Computed properties of Hf3VC2N2 (P4mm)

This crystal was built from Hf3TiC2N2 (P4mm; itself made from HfN by substitution) by replacing Ti by V.

Our DFT code relaxed the cell in r2SCAN, with our DFT code's soft PAW datasets, plane waves to 500 eV, Gaussian smearing of 0.1 eV. A copy was also relaxed with PBEsol (our DFT code) and the machine-learned potential MACE-MPA-0.

Computing times, on virtual CPUs of a shared AMD EPYC server
Method | k-points | One run
r2SCAN (our DFT code) | 11×11×4 | 2.4 min on 1 CPU
PBEsol (our DFT code) | 11×11×4 | 92 s on 1 CPU
r2SCAN+SOC (VASP) | 11×11×4 | not given
SCAN (VASP) | 11×11×4 | not given
MACE-MPA-0 | n/a | under 1 s on 1 CPU
PBEsol+DMFT (w2dynamics) | 14×14×6 | not given
One run is the wall time to compute the 8-atom cell from scratch, at fixed geometry with those k-points, plus any analysis of its bands, orbitals and charges, which differs between methods. DMFT's k-points and times are for primitive cells, which can have fewer atoms, and one run covers its bands and all the iterations of its loop.

A machine-learned potential finds that this structure, once disturbed, distorts and gains at least 8 meV per atom. r2SCAN tends to overstate a metal's moments. The formation energy's elemental references include diamond-cubic C. The spins were started parallel, and another order may lie lower. A review of the runs doubts the spin moment per atom, volume per atom and formation energy from SCAN (VASP), as the run may have ended in a false, metastable or unconverged electronic or spin state.

Property | r2SCAN | PBEsol | MACE-MPA-0
Formation energy (eV/atom) | −1.345 | −1.216 | −1.198
Spin moment per atom (μB) | 0.25 | 0.05 | n/a
Volume per atom (Å³) | 11.59 | 11.21 | 11.49
Bulk modulus (GPa) | n/a | 257 | 257

It has no band gap in r2SCAN. The hybrid HSE06 in our DFT code has no result, as its electronic state failed the program's own checks. The hybrid HSE12s in our DFT code has no result, as its electronic state failed the program's own checks. Dynamical mean-field theory (PBEsol+DMFT in w2dynamics; U = 5.8 eV and J = 0.64 eV on V d; a static U of 6 eV on N p) describes the paramagnet at 600 K. Such results depend on U and J, and some true Mott insulators stay metals. The paramagnet is a bad metal, in which d electrons of V scatter too strongly to form quasiparticles, so it has no mass enhancement. It has unscreened d moments of up to 2.0 μB.

At 0 K, PBEsol finds no imaginary vibration at the zone centre, though MACE-MPA-0 finds it unstable, with imaginary vibration in a supercell of 32 atoms (down to 61i cm⁻¹).

The crystal is tetragonal (P4mm). Its primitive cell in extended XYZ format, in Å:
8
Lattice="3.2133 0 0 0 3.2133 0 0 0 8.9828" pbc="T T T"
C 0 0 6.653
C 1.607 1.607 0.049
N 1.607 1.607 4.467
N 0 0 2.335
V 0 0 4.535
Hf 0 0 8.938
Hf 1.607 1.607 6.626
Hf 1.607 1.607 2.329